Relaxed structures: InGaAl2N4

One point defect at a time was put into InGaAl2N4: Ga vacancy; In-on-Ga antisite. The perfect cell has 32 atoms. Its lattice was held, and the atoms relaxed.

A neutral Ga vacancy in InGaAl2N4 (I-4), 32-atom cell, spin-polarized, relaxed in r2SCAN (VASP) (doubtful: the cell, or its vacuum, may be too small for this result):
{"group": "I-4", "cell": {"a": 6.462, "c": 18.081}, "sites": [["Al", "4e", 0, 0, 0.2533], ["Al", "4f", 0, 0.5, 0.0067], ["Al", "8g", 0.239, 0.2443, 0.8719], ["Ga", "2a", 0, 0, 0], ["Ga", "2c", 0, 0.5, 0.25], ["Ga", "2d", 0, 0.5, 0.75], ["In", "8g", 0.2484, 0.2503, 0.6254], ["N", "8g", 0.0186, 0.2379, 0.8049], ["N", "8g", 0.0239, 0.7468, 0.0607], ["N", "8g", 0.0261, 0.245, 0.3105], ["N", "8g", 0.0263, 0.6896, 0.5682]]}

A neutral Ga vacancy in InGaAl2N4 (I-4), 32-atom cell, spin-polarized, relaxed in PBEsol (VASP) (doubtful: the cell, or its vacuum, may be too small for this result):
{"group": "I-4", "cell": {"a": 6.455, "c": 18.111}, "sites": [["Al", "4e", 0, 0, 0.2536], ["Al", "4f", 0, 0.5, 0.0071], ["Al", "8g", 0.2384, 0.2443, 0.8718], ["Ga", "2a", 0, 0, 0], ["Ga", "2c", 0, 0.5, 0.25], ["Ga", "2d", 0, 0.5, 0.75], ["In", "8g", 0.2486, 0.2506, 0.6256], ["N", "8g", 0.0176, 0.2386, 0.8046], ["N", "8g", 0.0233, 0.7482, 0.0607], ["N", "8g", 0.0252, 0.6884, 0.5685], ["N", "8g", 0.0255, 0.2463, 0.3106]]}

A neutral In-on-Ga antisite in InGaAl2N4 (I-4), 32-atom cell, relaxed in r2SCAN (VASP):
{"group": "I-4", "cell": {"a": 6.462, "c": 18.081}, "sites": [["Al", "4e", 0, 0, 0.2521], ["Al", "4f", 0, 0.5, 0.5009], ["Al", "8g", 0.247, 0.2474, 0.8733], ["Ga", "2a", 0, 0, 0], ["Ga", "2c", 0, 0.5, 0.25], ["Ga", "2d", 0, 0.5, 0.75], ["In", "2b", 0, 0, 0.5], ["In", "8g", 0.2463, 0.2463, 0.1267], ["N", "8g", 0.0236, 0.2448, 0.3094], ["N", "8g", 0.0242, 0.7267, 0.5643], ["N", "8g", 0.0245, 0.2399, 0.8066], ["N", "8g", 0.0246, 0.7428, 0.0588]]}

A neutral In-on-Ga antisite in InGaAl2N4 (I-4), 32-atom cell, relaxed in PBEsol (VASP):
{"group": "I-4", "cell": {"a": 6.455, "c": 18.111}, "sites": [["Al", "4e", 0, 0, 0.2522], ["Al", "4f", 0, 0.5, 0.5007], ["Al", "8g", 0.247, 0.2472, 0.8733], ["Ga", "2a", 0, 0, 0], ["Ga", "2c", 0, 0.5, 0.25], ["Ga", "2d", 0, 0.5, 0.75], ["In", "2b", 0, 0, 0.5], ["In", "8g", 0.2463, 0.2463, 0.1267], ["N", "8g", 0.0228, 0.2459, 0.3094], ["N", "8g", 0.0235, 0.7274, 0.5643], ["N", "8g", 0.0238, 0.2408, 0.8065], ["N", "8g", 0.0239, 0.7438, 0.0587]]}
